AlSbP2Cl2 (P2/m)

AlSbP2Cl2 was modelled from AlNbP2Cl2 (P2/m; itself made from SnSe2 by substitution) by replacing Nb by Sb.

VASP relaxed the cell in PBEsol, with PBE PAW potentials (Al, P, Cl, Sb), a 450 eV cutoff, Gaussian smearing of 0.1 eV. A copy was also relaxed with the machine-learned potential SevenNet-l3i5.

Computing times, on virtual CPUs of a shared server
Method | k-points | One run
PBEsol (VASP) | 7×11×6 | 4.2 min on 1 CPU
SevenNet-l3i5 | n/a | under 1 s on 1 CPU
One run is the wall time to compute the 6-atom cell from scratch, at fixed geometry with those k-points, plus any analysis of its bands, orbitals and charges, which differs between methods.

The cell's proportions changed by 28% as it relaxed. A machine-learned potential finds that this structure, once disturbed, distorts and gains at least 80 meV per atom. The density of states is a broadened average over interpolated bands, and can be 20% or more from the value at the Fermi level itself. In a related crystal, the density of states at E_F still moved on a denser k-mesh. The formation energy's elemental references include orthorhombic P.

Monoclinic, P2/m (No. 10), with a = 4.868 Å, b = 3.916 Å, c = 7.062 Å, β = 101.8°
Al 1f (0, 1/2, 1/2)
P 2m (0.283, 0, 0.428)
Cl 2n (0.748, 1/2, 0.167)
Sb 1a (0, 0, 0)

Property | Method and value
Formation energy (eV/atom) | PBEsol gives −0.322, SevenNet-l3i5 gives −0.398
Volume per atom (Å³) | PBEsol gives 21.96, SevenNet-l3i5 gives 21.67
Bulk modulus (GPa) | SevenNet-l3i5 gives 45
Density of states at E_F (states/eV per atom) | PBEsol gives 0.25

It has no band gap in PBEsol, and the states at the Fermi level are mainly P p and Sb p.

At 0 K, SevenNet-l3i5 finds it unstable, with imaginary vibration at the zone centre (down to 56i cm⁻¹).